Relaxed structures: BaSnO3

A uniaxial stress strained BaSnO3 along [001]. Positive strain is tensile. The atoms and the rest of the lattice relaxed, so that the only stress is the imposed one.

BaSnO3 (Imma), relaxed in PBEsol (Quantum ESPRESSO):
{"group": "Imma", "cell": {"a": 5.838, "b": 8.255, "c": 5.842}, "sites": [["Ba", "4e", 0, 0.25, 0.5], ["O", "4e", 0, 0.25, 0.013], ["O", "8g", 0.25, 0.0065, 0.75], ["Sn", "4a", 0, 0, 0]]}

BaSnO3 (Imma), relaxed in PBE+rVV10L (VASP):
{"group": "Imma", "cell": {"a": 5.881, "b": 8.311, "c": 5.894}, "sites": [["Ba", "4e", 0, 0.25, 0.5003], ["O", "4e", 0, 0.25, 0.0263], ["O", "8g", 0.25, 0.0134, 0.75], ["Sn", "4a", 0, 0, 0]]}

BaSnO3 (Imma), -1.6% uniaxial strain along [001], relaxed in PBEsol (Quantum ESPRESSO):
{"group": "Imma", "cell": {"a": 5.859, "b": 8.283, "c": 5.758}, "sites": [["Ba", "4e", 0, 0.25, 0.5], ["O", "4e", 0, 0.25, 0.9996], ["O", "8g", 0.25, 0.0002, 0.25], ["Sn", "4a", 0, 0, 0]]}

BaSnO3 (Imma), -0.8% uniaxial strain along [001], relaxed in PBEsol (Quantum ESPRESSO):
{"group": "Imma", "cell": {"a": 5.848, "b": 8.268, "c": 5.805}, "sites": [["Ba", "4e", 0, 0.25, 0.5001], ["O", "4e", 0, 0.25, 0.008], ["O", "8g", 0.25, 0.0041, 0.75], ["Sn", "4a", 0, 0, 0]]}

BaSnO3 (Imma), +0.8% uniaxial strain along [001], relaxed in PBEsol (Quantum ESPRESSO):
{"group": "Imma", "cell": {"a": 5.825, "b": 8.234, "c": 5.898}, "sites": [["Ba", "4e", 0, 0.25, 0.4996], ["O", "4e", 0, 0.25, 0.0205], ["O", "8g", 0.25, 0.0101, 0.75], ["Sn", "4a", 0, 0, 0]]}

BaSnO3 (Imma), +1.6% uniaxial strain along [001], relaxed in PBEsol (Quantum ESPRESSO):
{"group": "Imma", "cell": {"a": 5.814, "b": 8.216, "c": 5.945}, "sites": [["Ba", "4e", 0, 0.25, 0.4991], ["O", "4e", 0, 0.25, 0.0253], ["O", "8g", 0.25, 0.0122, 0.75], ["Sn", "4a", 0, 0, 0]]}

BaSnO3 (Imma), +1.6% uniaxial strain along [001], relaxed in PBE+rVV10L (VASP):
{"group": "Imma", "cell": {"a": 5.861, "b": 8.275, "c": 5.988}, "sites": [["Ba", "4e", 0, 0.25, 0.4994], ["O", "4e", 0, 0.25, 0.0335], ["O", "8g", 0.25, 0.0165, 0.75], ["Sn", "4a", 0, 0, 0]]}

BaSnO3 (Imma), +1.6% uniaxial strain along [001], other dimensions held, relaxed in PBEsol (Quantum ESPRESSO):
{"group": "Imma", "cell": {"a": 5.839, "b": 8.252, "c": 5.945}, "sites": [["Ba", "4e", 0, 0.25, 0.4994], ["O", "4e", 0, 0.25, 0.024], ["O", "8g", 0.25, 0.0117, 0.75], ["Sn", "4a", 0, 0, 0]]}
